Computed properties of MnFe2Co2Ni7 (Amm2)

The starting structure is that of Ni3Fe (Pm-3m), with 2/9 of the Ni replaced by Co and 1/3 of the Fe replaced by Mn in one ordered arrangement.

We optimised the atoms and lattice with plane-wave PBEsol in VASP, keeping the symmetry. For comparison we relaxed it with the machine-learned potential SevenNet-0.

Computing times, on virtual CPUs of a shared server
Method | k-points | One run
PBEsol (VASP) | 9×7×7 | 4.2 min on 16 CPUs
SevenNet-0 | n/a | under 1 s on 1 CPU
One run is the wall time to compute the 12-atom cell from scratch, at fixed geometry with those k-points, plus any analysis of its bands, orbitals and charges, which differs between methods.

The density of states is a broadened average over interpolated bands, and can be 20% or more from the value at the Fermi level itself. The formation energy's elemental references include antiferromagnetic fcc Mn. The spins were started parallel, and another order may lie lower. The k-mesh alone can make changes of about 3% in the density of states, so its trend here is hardly resolved.

Property | Method and value
Formation energy (eV/atom) | PBEsol gives −0.058, SevenNet-0 gives −0.018
Spin moment per atom (μB) | PBEsol gives 1.30
Volume per atom (Å³) | PBEsol gives 10.64, SevenNet-0 gives 11.05
Bulk modulus (GPa) | SevenNet-0 gives 150
Density of states within 0.4 eV of E_F (states/eV per atom) | PBEsol gives 0.91

It has no band gap in PBEsol, and the states at the Fermi level are mainly Ni d and Co d. The force field MEAM disagrees on the bulk modulus, giving 190 GPa.

At 0 K, SevenNet-0 finds no imaginary vibration in a supercell of 24 atoms.

The crystal is orthorhombic, Amm2 (No. 38), with a = 3.539 Å, b = 4.903 Å, c = 14.721 Å. Its sites are Mn 2a (0, 0, 0.3340); Fe 2a (0, 0, 0.9980), 2a (0, 0, 0.6669); Co 2a (0, 0, 0.5024), 2a (0, 0, 0.8330); Ni 4e (1/2, 0.252, 0.4175), 4e (1/2, 0.249, 0.0834), 4e (1/2, 0.251, 0.2491), 2a (0, 0, 0.1655).